Relaxed structures: CuGaSeTe

In CuGaSeTe, a fraction x of the Te atoms was replaced by S. Every composition used one cell of 8 atoms with 2 of these sites, and the atoms and the lattice relaxed.

CuGaSeTe (I212121), relaxed in LDA (GPAW):
{"group": "I2_12_12_1", "cell": {"a": 5.724, "b": 5.734, "c": 11.393}, "sites": [["Cu", "4c", 0, 0.25, 0.113], ["Ga", "4c", 0, 0.25, 0.6187], ["Se", "4b", 0.25, 0.4937, 0], ["Te", "4a", 0.2307, 0, 0.25]]}

CuGaSeTe (I212121), relaxed in TM (VASP):
{"group": "I2_12_12_1", "cell": {"a": 5.779, "b": 5.801, "c": 11.453}, "sites": [["Cu", "4c", 0, 0.25, 0.1119], ["Ga", "4c", 0, 0.25, 0.618], ["Se", "4b", 0.25, 0.4992, 0], ["Te", "4a", 0.2336, 0, 0.25]]}

CuGaSeTe (I212121), relaxed in PBE0+SOC (our DFT code):
{"group": "I2_12_12_1", "cell": {"a": 5.842, "b": 5.888, "c": 11.547}, "sites": [["Cu", "4c", 0, 0.25, 0.1126], ["Ga", "4c", 0, 0.25, 0.6183], ["Se", "4b", 0.25, 0.4937, 0.5], ["Te", "4a", 0.2391, 0, 0.25]]}

Cu2Ga2Se2TeS (C2), relaxed in PBEsol (our DFT code):
{"group": "C2", "cell": {"a": 12.394, "b": 5.602, "c": 5.6, "beta": 116.15}, "sites": [["Cu", "4c", 0.125, 0.7267, 0.8468], ["Ga", "4c", 0.1264, 0.2706, 0.3923], ["S", "2b", 0, 0.5073, 0.5], ["Se", "4c", 0.2498, 0.0052, 0.7591], ["Te", "2a", 0, 0.9879, 0]]}

Cu2Ga2Se2TeS (C2), relaxed in r2SCAN (our DFT code):
{"group": "C2", "cell": {"a": 12.445, "b": 5.643, "c": 5.644, "beta": 116.19}, "sites": [["Cu", "4c", 0.1246, 0.7274, 0.347], ["Ga", "4c", 0.1263, 0.27, 0.892], ["S", "2a", 0, 0.5029, 0], ["Se", "4c", 0.2499, 0.0055, 0.2543], ["Te", "2b", 0, 0.9915, 0.5]]}

Cu2Ga2Se2TeS (C2), relaxed in LDA (GPAW):
{"group": "C2", "cell": {"a": 12.31, "b": 5.555, "c": 5.551, "beta": 116.18}, "sites": [["Cu", "4c", 0.1247, 0.7277, 0.8483], ["Ga", "4c", 0.1264, 0.2696, 0.3914], ["S", "2b", 0, 0.5095, 0.5], ["Se", "4c", 0.2497, 0.0047, 0.7608], ["Te", "2a", 0, 0.9865, 0]]}

Cu2Ga2Se2TeS (C2), relaxed in PBE0+SOC (our DFT code):
{"group": "C2", "cell": {"a": 12.441, "b": 5.678, "c": 5.686, "beta": 116.2}, "sites": [["Cu", "4c", 0.1248, 0.7279, 0.3475], ["Ga", "4c", 0.1264, 0.269, 0.8915], ["S", "2a", 0, 0.4973, 0], ["Se", "4c", 0.25, 0.5065, 0.7508], ["Te", "2b", 0, 0.996, 0.5]]}

CuGaSeS (I212121), relaxed in HSE06 (our DFT code):
{"group": "I2_12_12_1", "cell": {"a": 5.476, "b": 5.528, "c": 10.83}, "sites": [["Cu", "4c", 0, 0.25, 0.611], ["Ga", "4c", 0, 0.25, 0.1217], ["S", "4b", 0.25, 0.0107, 0], ["Se", "4a", 0.2451, 0.5, 0.75]]}

CuGaSeS (I212121), relaxed in LDA (GPAW):
{"group": "I2_12_12_1", "cell": {"a": 5.367, "b": 5.392, "c": 10.737}, "sites": [["Cu", "4c", 0, 0.25, 0.6109], ["Ga", "4c", 0, 0.25, 0.1218], ["S", "4b", 0.25, 0.0026, 0.5], ["Se", "4a", 0.234, 0.5, 0.75]]}

CuGaSeS (I212121), relaxed in PBE0+SOC (our DFT code):
{"group": "I2_12_12_1", "cell": {"a": 5.472, "b": 5.524, "c": 10.824}, "sites": [["Cu", "4c", 0, 0.25, 0.611], ["Ga", "4c", 0, 0.25, 0.1217], ["S", "4b", 0.25, 0.0108, 0], ["Se", "4a", 0.2452, 0.5, 0.75]]}
